Crystal record: Ag2GeO2 (C2/c)

The starting structure is that of Cu2PbO2 (C2/c), with Pb replaced by Ge and Cu replaced by Ag.

PBEsol: plane-wave DFT (VASP), gave the structure
MACE-MPA-0: machine-learned potential, relaxed for itself
r2SCAN+rVV10: meta-GGA DFT (VASP), at the PBEsol geometry

Computing times, on virtual CPUs of a shared server
Method | k-points | One run
PBEsol (VASP) | 5×5×6 | 3 min on 2 CPUs
r2SCAN+rVV10 (VASP) | 5×5×6 | 7.8 min on 4 CPUs
MACE-MPA-0 | n/a | under 1 s on 1 CPU
One run is the wall time to compute the 10-atom cell from scratch, at fixed geometry with those k-points, plus any analysis of its bands, orbitals and charges, which differs between methods.

In PBEsol, the conduction edge lies off the points of symmetry and was only roughly located, which at times puts the electron mass 10% or more off.

The crystal is monoclinic (C2/c). Its primitive cell in POSCAR format:
Ag2GeO2
1.0
-2.446 -4.2723 -3.1813
-2.446 4.2723 -3.1813
5.5293 0 -0.0002
O Ge Ag
4 2 4
Direct
0.7207 0.628 0.2373
0.372 0.2793 0.2627
0.2793 0.372 0.7627
0.628 0.7207 0.7373
0.3979 0.6021 0.25
0.6021 0.3979 0.75
0 0 0
0 0 0.5
0 0.5 0.5
0.5 0 0

Ge has 4 O at 1.92 to 2.20 Å.

Band gap (eV): PBEsol gives 1.15, r2SCAN+rVV10 gives 1.48
Formation energy (eV/atom): PBEsol gives −0.588, MACE-MPA-0 gives −0.649
Volume per atom (Å³): PBEsol gives 15.03, MACE-MPA-0 gives 16.36
Bulk modulus (GPa): MACE-MPA-0 gives 51
Harmonic-mean electron mass (m_e): PBEsol gives 0.886
Harmonic-mean hole mass (m_e): PBEsol gives 0.81
Highest TO phonon at Γ (cm⁻¹): PBEsol gives 553, MACE-MPA-0 gives 456

In PBEsol the gap is indirect.

At 0 K, PBEsol finds no imaginary vibration at the zone centre.